Relaxed structures: Ba2TiO4

In Ba2TiO4, one Ti atom in 4 was replaced by Fe, Ga or Hf. All runs used one cell of 28 atoms, in which the atoms and the lattice relaxed.

Ba2TiO4 (P21/c), relaxed in HSE06:
{"group": "P2_1/c", "cell": {"a": 6.165, "b": 7.671, "c": 11.871, "beta": 117.39}, "sites": [["Ba", "4e", 0.0236, 0.5035, 0.7996], ["Ba", "4e", 0.3043, 0.1617, 0.0727], ["O", "4e", 0.1437, 0.6766, 0.637], ["O", "4e", 0.2666, 0.6803, 0.4306], ["O", "4e", 0.2759, 0.0078, 0.5624], ["O", "4e", 0.3339, 0.2453, 0.8088], ["Ti", "4e", 0.3448, 0.7192, 0.0835]]}

Fe substituting for Ti in Ba2TiO4 (P21/c), 1 in 4, spin-polarized, relaxed in HSE06:
28
Lattice="6.1622 -0.0155 0.0586 -0.0188 7.6639 -0.0807 0.6578 -0.1119 10.4526" pbc="T T T"
O 1.339 3.869 0.653
Ba 1.457 6.41 0.707
Ti 1.645 2.123 0.846
O 4.132 6.216 0.751
O 0.11 1.316 1.401
O 3.043 1.799 1.957
Ba 4.895 3.796 2.097
Ba 4.627 -0.007 3.17
O 0.31 5.717 3.189
O 3.262 5.111 3.748
Ti 1.74 5.925 4.292
Ba 1.881 2.524 4.511
O 2.163 -0.012 4.567
O 5.388 2.519 4.584
O 1.376 5.184 5.91
Ba 4.879 5 5.97
Fe 5.07 1.663 6.135
O 4.764 -0.044 6.308
O 3.525 2.428 6.587
O 6.588 1.898 7.031
Ba 2.177 7.565 7.247
Ba 1.891 3.716 8.321
O 3.726 5.655 8.49
O 6.659 6.171 9.021
Ba 5.318 1.07 9.611
Ti 5.139 5.354 9.585
O 2.661 1.278 9.671
O 5.469 3.602 9.748

Fe substituting for Ti in Ba2TiO4 (P21/c), 1 in 4, spin-polarized, relaxed in PBEsol:
28
Lattice="6.1024 -0.02 0.0606 -0.0244 7.6029 -0.0833 0.656 -0.1164 10.326" pbc="T T T"
O 1.318 3.859 0.661
Ba 1.444 6.383 0.704
Ti 1.626 2.104 0.834
O 4.1 6.159 0.778
O 0.085 1.293 1.385
O 3.029 1.755 1.935
Ba 4.851 3.748 2.059
O 0.28 5.645 3.15
Ba 4.588 -0.02 3.164
O 3.248 5.049 3.702
Ti 1.719 5.863 4.241
Ba 1.859 2.515 4.443
O 2.148 -0.003 4.503
O 5.321 2.515 4.507
Ba 4.826 4.932 5.904
O 1.368 5.126 5.868
Fe 5.019 1.648 6.053
O 4.731 -0.071 6.258
O 3.467 2.404 6.504
O 0.447 1.914 6.863
Ba 2.158 7.511 7.146
Ba 1.867 3.693 8.225
O 3.664 5.635 8.401
O 6.615 6.133 8.908
Ba 5.268 1.033 9.474
O 2.632 1.27 9.52
Ti 5.093 5.309 9.473
O 5.429 3.548 9.604

Fe substituting for Ti in Ba2TiO4 (P21/c), 1 in 4, spin-polarized, relaxed in r2SCAN:
28
Lattice="6.1427 -0.0171 0.0425 -0.0205 7.6731 -0.0819 0.6285 -0.1141 10.4394" pbc="T T T"
O 1.34 3.885 0.677
Ba 1.459 6.439 0.72
Ti 1.63 2.122 0.836
O 4.154 6.216 0.763
O 0.093 1.315 1.407
O 3.039 1.757 1.927
Ba 4.867 3.783 2.068
Ba 4.619 -0.019 3.179
O 0.283 5.68 3.206
O 3.254 5.114 3.731
Ti 1.726 5.922 4.288
O 2.13 -0.005 4.538
Ba 1.861 2.543 4.476
O 5.317 2.519 4.542
O 1.389 5.181 5.921
Ba 4.852 4.987 5.97
Fe 5.033 1.666 6.104
O 4.761 -0.056 6.325
O 3.483 2.422 6.577
O 0.421 1.96 6.93
Ba 2.135 7.586 7.221
Ba 1.869 3.733 8.315
O 3.672 5.709 8.501
O 6.624 6.179 8.983
Ba 5.265 1.049 9.553
O 2.591 1.287 9.629
Ti 5.103 5.363 9.565
O 5.416 3.594 9.687

Ga substituting for Ti in Ba2TiO4 (P21/c), 1 in 4, spin-polarized, relaxed in HSE06:
28
Lattice="6.1451 -0.0633 0.018 -0.0783 7.7018 -0.05 0.5864 -0.0749 10.5544" pbc="T T T"
O 1.337 3.905 0.639
O 4.082 6.255 0.731
Ba 1.416 6.442 0.721
Ti 1.634 2.159 0.854
O 0.087 1.384 1.404
O 2.994 1.828 2.01
Ba 4.865 3.805 2.123
Ba 4.662 0.023 3.105
O 0.338 5.872 3.216
O 3.163 5.028 3.832
Ti 1.716 5.949 4.388
O 5.38 2.418 4.495
Ba 1.867 2.505 4.524
O 2.339 -0.038 4.737
O 4.439 7.547 5.875
Ba 4.743 4.888 6.022
O 1.245 5.211 5.971
Ga 4.941 1.704 6.136
O 3.415 2.561 6.686
O 6.331 1.686 7.314
Ba 2.012 7.617 7.428
Ba 1.792 3.729 8.4
O 3.642 5.725 8.529
O 6.559 6.178 9.099
Ba 5.241 1.133 9.718
Ti 5.018 5.407 9.672
O 2.575 1.308 9.797
O 5.314 3.661 9.888

Ga substituting for Ti in Ba2TiO4 (P21/c), 1 in 4, spin-polarized, relaxed in PBEsol:
28
Lattice="6.0914 -0.0719 0.0261 -0.0893 7.6217 -0.053 0.5955 -0.0796 10.4567" pbc="T T T"
O 1.313 3.888 0.649
Ba 1.4 6.404 0.706
Ti 1.619 2.135 0.849
O 4.052 6.179 0.759
O 0.067 1.352 1.385
O 2.977 1.785 2.007
Ba 4.835 3.742 2.105
Ba 4.622 0.005 3.113
O 0.317 5.79 3.18
O 3.156 4.967 3.784
Ti 1.701 5.872 4.343
O 5.33 2.41 4.434
Ba 1.849 2.514 4.486
O 2.311 -0.011 4.669
O 4.368 7.442 5.809
O 1.257 5.131 5.935
Ba 4.709 4.851 5.992
Ga 4.884 1.647 6.066
O 3.367 2.538 6.634
O 6.299 1.67 7.244
Ba 2.115 -0.076 7.394
Ba 1.765 3.691 8.334
O 3.581 5.666 8.476
O 6.517 6.106 9.006
Ba 5.207 1.069 9.632
Ti 4.98 5.329 9.596
O 2.565 1.286 9.685
O 5.291 3.577 9.797

Ga substituting for Ti in Ba2TiO4 (P21/c), 1 in 4, spin-polarized, relaxed in r2SCAN:
28
Lattice="6.1345 -0.0708 0.0114 -0.0876 7.6984 -0.0496 0.5742 -0.0752 10.5516" pbc="T T T"
O 1.334 3.916 0.663
O 4.1 6.241 0.744
Ba 1.411 6.464 0.723
Ti 1.623 2.156 0.854
O 0.074 1.379 1.412
O 2.992 1.791 1.995
Ba 4.853 3.786 2.11
Ba 4.652 0.002 3.123
O 0.318 5.836 3.227
O 3.168 5.036 3.814
Ti 1.708 5.936 4.386
O 5.332 2.429 4.479
Ba 1.846 2.526 4.516
O 2.317 -0.026 4.713
O 4.426 7.54 5.882
Ba 4.734 4.889 6.038
O 1.268 5.186 5.981
Ga 4.906 1.69 6.117
O 3.387 2.545 6.696
O 6.319 1.701 7.279
Ba 2.092 -0.071 7.458
Ba 1.767 3.733 8.405
O 3.596 5.748 8.553
O 6.532 6.17 9.069
Ba 5.212 1.097 9.697
Ti 4.994 5.395 9.668
O 2.531 1.306 9.78
O 5.29 3.635 9.853

Hf substituting for Ti in Ba2TiO4 (P21/c), 1 in 4, relaxed in HSE06:
28
Lattice="6.2248 0.0078 0.0555 0.0097 7.7146 -0.0037 0.6578 -0.0042 10.6106" pbc="T T T"
O 1.368 3.88 0.685
O 4.189 6.334 0.755
Ba 1.526 6.424 0.771
Ti 1.725 2.144 0.901
O 0.204 1.318 1.467
O 3.134 1.907 2.039
Ba 5.006 3.908 2.169
O 0.379 5.787 3.238
Ba 4.724 7.713 3.152
O 3.29 5.321 3.841
Ti 1.733 6.078 4.425
Ba 1.983 2.661 4.464
O 5.579 2.585 4.568
O 1.931 0.114 4.72
O 4.719 7.571 5.891
O 1.366 5.258 6.009
Ba 4.907 5.133 6.079
Hf 5.132 1.693 6.245
O 3.468 2.569 6.739
Ba 2.167 7.644 7.474
O 6.53 1.871 7.597
Ba 1.915 3.803 8.506
O 3.829 5.789 8.612
O 6.768 6.316 9.218
Ti 5.216 5.535 9.764
O 2.764 1.375 9.91
Ba 5.433 1.237 9.989
O 5.518 3.802 10.04

Hf substituting for Ti in Ba2TiO4 (P21/c), 1 in 4, relaxed in PBEsol:
28
Lattice="6.1605 0.0075 0.0682 0.0094 7.6518 -0.0036 0.6737 -0.0042 10.5014" pbc="T T T"
O 1.341 3.871 0.692
O 4.143 6.278 0.792
Ba 1.501 6.399 0.768
Ti 1.706 2.127 0.888
O 0.185 1.293 1.456
O 3.129 1.875 2.011
Ba 4.969 3.862 2.146
Ba 4.662 7.64 3.146
O 0.364 5.72 3.214
O 3.287 5.24 3.815
Ba 1.979 2.657 4.41
Ti 1.731 6.019 4.388
O 5.529 2.55 4.499
O 1.963 0.127 4.648
O 4.676 7.491 5.864
Ba 4.869 5.066 6.036
O 1.368 5.219 5.989
Hf 5.091 1.68 6.188
O 3.427 2.559 6.671
Ba 2.174 7.601 7.391
O 6.494 1.878 7.528
Ba 1.897 3.793 8.428
O 3.78 5.761 8.535
O 6.731 6.294 9.14
Ti 5.178 5.496 9.677
O 2.749 1.365 9.777
Ba 5.397 1.207 9.892
O 5.5 3.755 9.927

Hf substituting for Ti in Ba2TiO4 (P21/c), 1 in 4, relaxed in r2SCAN:
28
Lattice="6.2084 0.0056 0.0548 0.007 7.7198 -0.0034 0.655 -0.0041 10.6059" pbc="T T T"
O 1.366 3.897 0.709
O 4.198 6.33 0.783
Ba 1.52 6.452 0.784
Ti 1.714 2.145 0.891
O 0.193 1.316 1.475
O 3.142 1.874 2.006
Ba 4.99 3.894 2.157
Ba 4.702 7.708 3.169
O 0.36 5.753 3.27
O 3.289 5.295 3.839
Ba 1.972 2.677 4.44
Ti 1.735 6.07 4.43
O 5.536 2.562 4.541
O 1.955 0.118 4.674
O 4.706 7.563 5.926
O 1.387 5.268 6.038
Ba 4.898 5.113 6.094
Hf 5.109 1.693 6.237
O 3.447 2.57 6.735
Ba 2.165 7.671 7.463
O 6.518 1.908 7.566
Ba 1.901 3.828 8.506
O 3.795 5.83 8.634
O 6.751 6.34 9.213
Ti 5.199 5.546 9.766
O 2.724 1.38 9.878
Ba 5.412 1.22 9.969
O 5.507 3.796 10.003
